Crystal record: Tb4V2C (Fd-3m)

The starting structure is that of Zr4Co2N (Fd-3m), with Zr replaced by Tb, Co replaced by V, and N replaced by C.

Method
VASP relaxed the atoms and the lattice in PBE, with PBE PAW potentials (C, V_pv, Tb_3), a 520 eV cutoff, Gaussian smearing of 0.1 eV and 4×4×4 k-points along the computed cell's own vectors. The spins are collinear and spin–orbit coupling is left out, so no moment has an orbital part. An atom's moment is the part within a sphere round it, so the atoms' moments needn't add up to the cell's.

Computing times, on virtual CPUs of a shared Intel Xeon server
Method | k-points | Work | Runs | Total CPU time
PBE (VASP) | 4×4×4 | 1 cell of 28 atoms, relaxed | 6 | 7.8 h
A total includes any relaxation, mostly from another method's geometry, and further runs for band edges, spin states, other properties or references, whose cells and meshes can differ.

The 4f electrons of Tb are frozen in the core, as in Tb³⁺, so no computed moment includes theirs. By Hund's rules the free ion has 9 μB, from spin and orbit together, and a crystal's field can lower that. The PBE formation energy is against the pure elements, each relaxed by the same method, and has no fitted corrections. In a test on known compounds, such values lay typically 0.05 eV per atom from measured enthalpies, and over 0.18 in one case of ten.

Results
Net spin moment of the 28-atom cell, without the 4f electrons of Tb: PBE gives 0.00 μB
Formation energy: PBE gives 0.231 eV/atom
Volume: PBE gives 22.74 Å³ per atom

In PBE the state given has no atom with a moment of 0.1 μB or more, and no gap or one of under 0.1 eV. Its spins started with sizes of 2.5 μB on V. The crystal was first relaxed from a start with parallel spins, and two other patterns of signs were then tried at that geometry. Both ended with much the same moments as the first. An order that wasn't tried may lie lower. The relaxation kept the symmetry of the atoms and their starting spins. Any distortions of under 0.02 Å were then averaged out.

As the formation energy is positive, the crystal is unstable against its elements in this method.

Structure
The crystal is cubic (Fd-3m). Its 28-atom cell in POSCAR format:
Tb4V2C
1.0
0 6.8283 6.8283
6.8283 0 6.8283
6.8283 6.8283 0
C V Tb
4 8 16
Direct
0.125 0.625 0.625
0.625 0.125 0.625
0.625 0.625 0.125
0.625 0.625 0.625
0.1914 0.9362 0.9362
0.9362 0.1914 0.9362
0.9362 0.9362 0.1914
0.9362 0.9362 0.9362
0.0586 0.3138 0.3138
0.3138 0.0586 0.3138
0.3138 0.3138 0.0586
0.3138 0.3138 0.3138
0.625 0.125 0.125
0.125 0.625 0.125
0.125 0.125 0.625
0.125 0.125 0.125
0.3119 0.3119 0.6881
0.6881 0.6881 0.3119
0.3119 0.6881 0.3119
0.6881 0.3119 0.6881
0.6881 0.3119 0.3119
0.3119 0.6881 0.6881
0.9381 0.9381 0.5619
0.5619 0.5619 0.9381
0.9381 0.5619 0.9381
0.5619 0.9381 0.5619
0.5619 0.9381 0.9381
0.9381 0.5619 0.5619

Spin moments in μB, without the 4f electrons of Tb, in the same order of atoms:
PBE: 0.00 0.00 0.00 0.00 0.00 0.00 0.00 0.00 0.00 0.00 0.00 0.00 0.00 0.00 0.00 0.00 0.00 0.00 0.00 0.00 0.00 0.00 0.00 0.00 0.00 0.00 0.00 0.00